Relaxed structures: EuSrHfZrO6

Hydrostatic pressure was applied to EuSrHfZrO6. The atoms and the lattice relaxed at each pressure.

EuSrHfZrO6 (F-43m), spin-polarized, unstable to distortion according to a learned potential, relaxed in PBE (VASP):
{"group": "F-43m", "cell": {"a": 8.305}, "sites": [["Eu", "4d", 0.25, 0.25, 0.75], ["Hf", "4a", 0, 0, 0], ["O", "24f", 0, 0, 0.2489], ["Sr", "4c", 0.25, 0.25, 0.25], ["Zr", "4b", 0, 0, 0.5]]}

EuSrHfZrO6 (F-43m), spin-polarized, unstable to distortion according to a learned potential, relaxed in r2SCAN (VASP):
{"group": "F-43m", "cell": {"a": 8.249}, "sites": [["Eu", "4d", 0.25, 0.25, 0.75], ["Hf", "4a", 0, 0, 0], ["O", "24f", 0, 0, 0.2486], ["Sr", "4c", 0.25, 0.25, 0.25], ["Zr", "4b", 0, 0, 0.5]]}

EuSrHfZrO6 (F-43m), at 2 GPa, spin-polarized, relaxed in PBE (VASP):
{"group": "F-43m", "cell": {"a": 8.272}, "sites": [["Eu", "4d", 0.25, 0.25, 0.75], ["Hf", "4a", 0, 0, 0], ["O", "24f", 0, 0, 0.2489], ["Sr", "4c", 0.25, 0.25, 0.25], ["Zr", "4b", 0, 0, 0.5]]}

EuSrHfZrO6 (F-43m), at 2 GPa, spin-polarized, relaxed in r2SCAN (VASP):
{"group": "F-43m", "cell": {"a": 8.218}, "sites": [["Eu", "4d", 0.25, 0.25, 0.75], ["Hf", "4a", 0, 0, 0], ["O", "24f", 0, 0, 0.2486], ["Sr", "4c", 0.25, 0.25, 0.25], ["Zr", "4b", 0, 0, 0.5]]}

EuSrHfZrO6 (F-43m), at 4 GPa, spin-polarized, relaxed in PBE (VASP):
{"group": "F-43m", "cell": {"a": 8.24}, "sites": [["Eu", "4d", 0.25, 0.25, 0.75], ["Hf", "4a", 0, 0, 0], ["O", "24f", 0, 0, 0.2489], ["Sr", "4c", 0.25, 0.25, 0.25], ["Zr", "4b", 0, 0, 0.5]]}

EuSrHfZrO6 (F-43m), at 4 GPa, spin-polarized, relaxed in r2SCAN (VASP):
{"group": "F-43m", "cell": {"a": 8.189}, "sites": [["Eu", "4d", 0.25, 0.25, 0.75], ["Hf", "4a", 0, 0, 0], ["O", "24f", 0, 0, 0.2486], ["Sr", "4c", 0.25, 0.25, 0.25], ["Zr", "4b", 0, 0, 0.5]]}

EuSrHfZrO6 (F-43m), at 6 GPa, spin-polarized, relaxed in PBE (VASP):
{"group": "F-43m", "cell": {"a": 8.21}, "sites": [["Eu", "4d", 0.25, 0.25, 0.75], ["Hf", "4a", 0, 0, 0], ["O", "24f", 0, 0, 0.2489], ["Sr", "4c", 0.25, 0.25, 0.25], ["Zr", "4b", 0, 0, 0.5]]}

EuSrHfZrO6 (F-43m), at 6 GPa, spin-polarized, relaxed in r2SCAN (VASP):
{"group": "F-43m", "cell": {"a": 8.161}, "sites": [["Eu", "4d", 0.25, 0.25, 0.75], ["Hf", "4a", 0, 0, 0], ["O", "24f", 0, 0, 0.2487], ["Sr", "4c", 0.25, 0.25, 0.25], ["Zr", "4b", 0, 0, 0.5]]}
